Relaxed structures: Mg3Zr3Tl2

The amount of Nb in Mg3Zr3Tl2 was varied, by putting it in place of one Zr atom (site 1 of 2) in cells of 32 and 16 atoms. In each cell the atoms and the lattice relaxed.

Nb substituting for Zr (site 1 of 2) in Mg3Zr3Tl2 (Amm2), 8.33% Nb, relaxed in LDA (VASP):
{"group": "Cmm2", "cell": {"a": 9.683, "b": 13.15, "c": 10.482}, "sites": [["Mg", "4c", 0.25, 0.25, 0.6388], ["Mg", "4d", 0.2482, 0, 0.1392], ["Mg", "4e", 0, 0.1187, 0.602], ["Mg", "4e", 0, 0.1333, 0.1031], ["Mg", "4e", 0, 0.3713, 0.1022], ["Mg", "4e", 0, 0.3826, 0.6141], ["Nb", "2b", 0, 0.5, 0.8715], ["Tl", "2a", 0, 0, 0.3417], ["Tl", "2b", 0, 0.5, 0.345], ["Tl", "4c", 0.25, 0.25, 0.1499], ["Tl", "4d", 0.2487, 0, 0.6505], ["Tl", "4e", 0, 0.2444, 0.8428], ["Zr", "2a", 0, 0, 0.8661], ["Zr", "4e", 0, 0.2552, 0.3671], ["Zr", "8f", 0.2419, 0.377, 0.8938], ["Zr", "8f", 0.2497, 0.3731, 0.3953]]}

Nb substituting for Zr (site 1 of 2) in Mg3Zr3Tl2 (Amm2), 16.7% Nb, relaxed in LDA (VASP):
16
Lattice="0 -6.6086 0 4.8064 3.3043 5.2078 -4.8064 3.3043 5.2078" pbc="T T T"
Zr 0.055 -4.986 1.112
Zr 0.055 -1.622 1.112
Tl -0.022 0 3.65
Mg 0.016 -3.304 3.78
Mg -2.403 -1.596 4.123
Mg 2.403 -1.533 4.071
Mg 2.403 1.533 4.071
Mg -2.403 1.596 4.123
Zr -0.055 -1.682 6.32
Zr -0.055 1.682 6.32
Nb -2.403 3.304 6.546
Zr 2.403 3.304 6.57
Tl 2.403 0 6.812
Tl -2.403 0 6.871
Tl 0.022 3.304 8.858
Mg -0.016 0 8.988
